Relaxed structures: CaNbRh2

Films of CaNbRh2 with (110) faces were cut to different thicknesses. Each has the bulk's composition, and bare surfaces. Indices refer to the conventional cell of the ordered crystal (P4/mmm). The in-plane lattice was held at the bulk's, and all atoms relaxed.

CaNbRh2 (P4/mmm), relaxed in r2SCAN (our DFT code):
{"group": "P4/mmm", "cell": {"a": 3.173, "c": 7.302}, "sites": [["Ca", "1a", 0, 0, 0], ["Nb", "1b", 0, 0, 0.5], ["Rh", "2h", 0.5, 0.5, 0.3015]]}

CaNbRh2 (P4/mmm), relaxed in PBEsol (Quantum ESPRESSO):
{"group": "P4/mmm", "cell": {"a": 3.138, "c": 7.248}, "sites": [["Ca", "1a", 0, 0, 0], ["Nb", "1b", 0, 0, 0.5], ["Rh", "2h", 0.5, 0.5, 0.2977]]}

CaNbRh2 (P4/mmm), relaxed in rVV10 (our DFT code):
{"group": "P4/mmm", "cell": {"a": 3.199, "c": 7.324}, "sites": [["Ca", "1a", 0, 0, 0], ["Nb", "1b", 0, 0, 0.5], ["Rh", "2h", 0.5, 0.5, 0.2936]]}

CaNbRh2 (P4/mmm), relaxed in r2SCAN+D3(BJ) (our DFT code):
{"group": "P4/mmm", "cell": {"a": 3.155, "c": 7.239}, "sites": [["Ca", "1a", 0, 0, 0], ["Nb", "1b", 0, 0, 0.5], ["Rh", "2h", 0.5, 0.5, 0.299]]}

The (110) surface of CaNbRh2 (P4/mmm), 4.4 Å film, relaxed in r2SCAN (our DFT code):
8
Lattice="7.302 0 0 0 4.4878 0 0 0 15.2182" pbc="T T F"
Ca 0 2.244 6.255
Nb 3.651 2.244 6.503
Rh 2.216 0 6.712
Rh 5.087 0 6.712
Rh 2.216 2.244 8.507
Rh 5.087 2.244 8.507
Nb 3.651 0 8.716
Ca 0 0 8.963

The (110) surface of CaNbRh2 (P4/mmm), 4.4 Å film, relaxed in PBEsol (Quantum ESPRESSO):
8
Lattice="7.2491 0 0 0 4.4368 0 0 0 15.2182" pbc="T T F"
Ca 0 2.218 6.258
Nb 3.625 2.218 6.498
Rh 2.187 0 6.715
Rh 5.062 0 6.715
Rh 2.187 2.218 8.503
Rh 5.062 2.218 8.503
Nb 3.625 0 8.72
Ca 0 0 8.96

The (110) surface of CaNbRh2 (P4/mmm), 4.4 Å film, relaxed in rVV10 (our DFT code):
8
Lattice="7.3252 0 0 0 4.5234 0 0 0 15.2182" pbc="T T F"
Ca 0 2.262 6.229
Nb 3.663 2.262 6.49
Rh 2.186 0 6.675
Rh 5.139 0 6.675
Rh 2.186 2.262 8.544
Rh 5.139 2.262 8.544
Nb 3.663 0 8.728
Ca 0 0 8.989

The (110) surface of CaNbRh2 (P4/mmm), 4.4 Å film, relaxed in r2SCAN+D3(BJ) (our DFT code):
8
Lattice="7.2405 0 0 0 4.4611 0 0 0 15.2182" pbc="T T F"
Ca 0 2.231 6.24
Nb 3.62 2.231 6.491
Rh 2.186 0 6.708
Rh 5.055 0 6.708
Rh 2.186 2.231 8.51
Rh 5.055 2.231 8.51
Nb 3.62 0 8.728
Ca 0 0 8.978

The (110) surface of CaNbRh2 (P4/mmm), 6.7 Å film, relaxed in r2SCAN (our DFT code):
12
Lattice="7.302 0 0 0 4.4878 0 0 0 17.4364" pbc="T T F"
Ca 0 2.244 6.018
Rh 2.234 0 6.625
Rh 5.068 0 6.625
Nb 3.651 2.244 6.558
Ca 0 0 8.718
Nb 3.651 0 8.718
Rh 2.168 2.244 8.718
Rh 5.134 2.244 8.718
Rh 2.234 0 10.811
Rh 5.068 0 10.811
Nb 3.651 2.244 10.878
Ca 0 2.244 11.418

The (110) surface of CaNbRh2 (P4/mmm), 6.7 Å film, relaxed in PBEsol (Quantum ESPRESSO):
12
Lattice="7.2491 0 0 0 4.4368 0 0 0 17.4364" pbc="T T F"
Ca 0 2.218 6.048
Rh 2.205 0 6.638
Rh 5.044 0 6.638
Nb 3.625 2.218 6.568
Ca 0 0 8.718
Nb 3.625 0 8.718
Rh 2.136 2.218 8.718
Rh 5.113 2.218 8.718
Rh 2.205 0 10.799
Rh 5.044 0 10.799
Nb 3.625 2.218 10.869
Ca 0 2.218 11.388

The (110) surface of CaNbRh2 (P4/mmm), 6.7 Å film, relaxed in rVV10 (our DFT code):
12
Lattice="7.3252 0 0 0 4.5234 0 0 0 17.4364" pbc="T T F"
Ca 0 2.262 5.993
Nb 3.663 2.262 6.528
Rh 2.204 0 6.58
Rh 5.121 0 6.58
Ca 0 0 8.718
Nb 3.663 0 8.718
Rh 2.136 2.262 8.718
Rh 5.19 2.262 8.718
Rh 2.204 0 10.856
Rh 5.121 0 10.856
Nb 3.663 2.262 10.908
Ca 0 2.262 11.444

The (110) surface of CaNbRh2 (P4/mmm), 6.7 Å film, relaxed in r2SCAN+D3(BJ) (our DFT code):
12
Lattice="7.2405 0 0 0 4.4611 0 0 0 17.4364" pbc="T T F"
Ca 0 2.231 6.008
Nb 3.62 2.231 6.544
Rh 2.201 0 6.622
Rh 5.039 0 6.622
Ca 0 0 8.718
Nb 3.62 0 8.718
Rh 2.141 2.231 8.718
Rh 5.1 2.231 8.718
Rh 2.201 0 10.814
Rh 5.039 0 10.814
Nb 3.62 2.231 10.892
Ca 0 2.231 11.429

The (110) surface of CaNbRh2 (P4/mmm), 8.9 Å film, relaxed in r2SCAN (our DFT code):
16
Lattice="7.302 0 0 0 4.4878 0 0 0 19.6546" pbc="T T F"
Ca 0 2.244 5.952
Nb 3.651 2.244 6.513
Rh 2.233 0 6.633
Rh 5.069 0 6.633
Ca 0 0 8.601
Nb 3.651 0 8.715
Rh 2.186 2.244 8.671
Rh 5.117 2.244 8.671
Nb 3.651 2.244 10.94
Rh 2.186 0 10.983
Rh 5.117 0 10.983
Ca 0 2.244 11.053
Rh 2.233 2.244 13.022
Rh 5.069 2.244 13.022
Nb 3.651 0 13.141
Ca 0 0 13.703

The (110) surface of CaNbRh2 (P4/mmm), 8.9 Å film, relaxed in PBEsol (Quantum ESPRESSO):
16
Lattice="7.2491 0 0 0 4.4368 0 0 0 19.6546" pbc="T T F"
Ca 0 2.218 5.991
Nb 3.625 2.218 6.532
Rh 2.204 0 6.652
Rh 5.045 0 6.652
Ca 0 0 8.615
Nb 3.625 0 8.724
Rh 2.155 2.218 8.684
Rh 5.094 2.218 8.684
Nb 3.625 2.218 10.93
Rh 2.155 0 10.971
Rh 5.094 0 10.971
Ca 0 2.218 11.039
Rh 2.204 2.218 13.003
Rh 5.045 2.218 13.003
Nb 3.625 0 13.122
Ca 0 0 13.663

The (110) surface of CaNbRh2 (P4/mmm), 8.9 Å film, relaxed in rVV10 (our DFT code):
16
Lattice="7.3252 0 0 0 4.5234 0 0 0 19.6546" pbc="T T F"
Ca 0 2.262 5.916
Nb 3.663 2.262 6.471
Rh 2.204 0 6.571
Rh 5.122 0 6.571
Ca 0 0 8.591
Nb 3.663 0 8.698
Rh 2.154 2.262 8.669
Rh 5.171 2.262 8.669
Rh 2.154 0 10.986
Rh 5.171 0 10.986
Nb 3.663 2.262 10.957
Ca 0 2.262 11.063
Rh 2.204 2.262 13.084
Rh 5.122 2.262 13.084
Nb 3.663 0 13.184
Ca 0 0 13.738

The (110) surface of CaNbRh2 (P4/mmm), 8.9 Å film, relaxed in r2SCAN+D3(BJ) (our DFT code):
16
Lattice="7.2405 0 0 0 4.4611 0 0 0 19.6546" pbc="T T F"
Ca 0 2.231 5.952
Nb 3.62 2.231 6.504
Rh 2.2 0 6.635
Rh 5.04 0 6.635
Ca 0 0 8.609
Nb 3.62 0 8.717
Rh 2.152 2.231 8.676
Rh 5.088 2.231 8.676
Nb 3.62 2.231 10.937
Rh 2.152 0 10.978
Rh 5.088 0 10.978
Ca 0 2.231 11.046
Rh 2.2 2.231 13.019
Rh 5.04 2.231 13.019
Nb 3.62 0 13.15
Ca 0 0 13.703

The (110) surface of CaNbRh2 (P4/mmm), 11.1 Å film, relaxed in r2SCAN (our DFT code):
20
Lattice="7.302 0 0 0 4.4878 0 0 0 21.8728" pbc="T T F"
Ca 0 2.244 5.931
Nb 3.651 2.244 6.498
Rh 2.228 0 6.627
Rh 5.074 0 6.627
Ca 0 0 8.566
Nb 3.651 0 8.696
Rh 2.194 2.244 8.688
Rh 5.108 2.244 8.688
Rh 2.18 0 10.936
Rh 5.122 0 10.936
Ca 0 2.244 10.936
Nb 3.651 2.244 10.936
Nb 3.651 0 13.177
Rh 2.194 2.244 13.185
Rh 5.108 2.244 13.185
Ca 0 0 13.306
Rh 2.228 0 15.246
Rh 5.074 0 15.246
Nb 3.651 2.244 15.375
Ca 0 2.244 15.942

The (110) surface of CaNbRh2 (P4/mmm), 11.1 Å film, relaxed in PBEsol (Quantum ESPRESSO):
20
Lattice="7.2491 0 0 0 4.4368 0 0 0 21.8728" pbc="T T F"
Ca 0 2.218 5.978
Nb 3.625 2.218 6.52
Rh 2.2 0 6.653
Rh 5.049 0 6.653
Ca 0 0 8.589
Nb 3.625 0 8.713
Rh 2.166 2.218 8.703
Rh 5.083 2.218 8.703
Rh 2.153 0 10.936
Rh 5.096 0 10.936
Ca 0 2.218 10.936
Nb 3.625 2.218 10.936
Nb 3.625 0 13.16
Rh 2.166 2.218 13.17
Rh 5.083 2.218 13.17
Ca 0 0 13.284
Rh 2.2 0 15.22
Rh 5.049 0 15.22
Nb 3.625 2.218 15.353
Ca 0 2.218 15.895

The (110) surface of CaNbRh2 (P4/mmm), 11.1 Å film, relaxed in rVV10 (our DFT code):
20
Lattice="7.3252 0 0 0 4.5234 0 0 0 21.8728" pbc="T T F"
Ca 0 2.262 5.877
Nb 3.663 2.262 6.432
Rh 2.201 0 6.547
Rh 5.124 0 6.547
Ca 0 0 8.542
Nb 3.663 0 8.663
Rh 2.167 2.262 8.664
Rh 5.158 2.262 8.664
Rh 2.152 0 10.936
Rh 5.173 0 10.936
Ca 0 2.262 10.936
Nb 3.663 2.262 10.936
Nb 3.663 0 13.21
Rh 2.167 2.262 13.209
Rh 5.158 2.262 13.209
Ca 0 0 13.331
Rh 2.201 0 15.326
Rh 5.124 0 15.326
Nb 3.663 2.262 15.44
Ca 0 2.262 15.996

The (110) surface of CaNbRh2 (P4/mmm), 11.1 Å film, relaxed in r2SCAN+D3(BJ) (our DFT code):
20
Lattice="7.2405 0 0 0 4.4611 0 0 0 21.8728" pbc="T T F"
Ca 0 2.231 5.937
Nb 3.62 2.231 6.496
Rh 2.196 0 6.634
Rh 5.045 0 6.634
Ca 0 0 8.582
Nb 3.62 0 8.702
Rh 2.161 2.231 8.699
Rh 5.079 2.231 8.699
Rh 2.146 0 10.936
Rh 5.095 0 10.936
Ca 0 2.231 10.936
Nb 3.62 2.231 10.936
Nb 3.62 0 13.171
Rh 2.161 2.231 13.174
Rh 5.079 2.231 13.174
Ca 0 0 13.291
Rh 2.196 0 15.239
Rh 5.045 0 15.239
Nb 3.62 2.231 15.377
Ca 0 2.231 15.935
